Computed properties of SnGeC14 (Imm2)

This crystal was derived from SiC7 (Amm2; itself made from C by substitution) by replacing 50% of the Si by Ge in an ordered pattern, then replacing Si by Sn.

How was it computed?
VASP relaxed the cell in PBE, with PBE PAW potentials (C, Ge_d, Sn_d), a 520 eV cutoff, Gaussian smearing of 0.1 eV. A copy was also relaxed with the machine-learned potential PET-MAD-S 1.6.

Computing times, on virtual CPUs of a shared server
Method | k-points | One run
PBE (VASP) | 8×8×8 | 3.5 min on 4 CPUs
PET-MAD-S 1.6 | n/a | under 1 s on 1 CPU
One run is the wall time to compute the 16-atom cell from scratch, at fixed geometry with those k-points, plus any analysis of its bands, orbitals and charges, which differs between methods.

A machine-learned potential finds that this structure, once disturbed, distorts and gains at least 130 meV per atom. The formation energy's elemental references include diamond-cubic C.

What does the calculation predict?
Method | Formation energy (eV/atom) | Volume per atom (Å³) | Bulk modulus (GPa)
PBE | 0.991 | 7.86 | n/a
PET-MAD-S 1.6 | 1.020 | 7.70 | 280

It has no band gap in PBE. The tight-binding model GFN1-xTB disagrees on the band gap, giving 1.23 eV.

What is known of its stability?
At 0 K, PET-MAD-S 1.6 finds no imaginary vibration in a supercell of 32 atoms. In PBE it is unstable against its elements.

Where are the atoms?
The crystal is orthorhombic, Imm2 (No. 44), with a = 5.456 Å, b = 5.730 Å, c = 8.048 Å. Its sites are C 4d (0, 0.277, 0.742), 4d (0, 0.210, 0.236), 2a (0, 0, 0.366), 2b (1/2, 0, 0.370), 4c (0.244, 0, 0.035), 8e (0.248, 0.224, 0.130), 4c (0.251, 0, 0.490); Ge 2a (0, 0, 0.874); Sn 2b (0, 1/2, 0.365). Sn has 4 C at 1.96 Å; Ge has 4 C at 1.85 to 1.91 Å.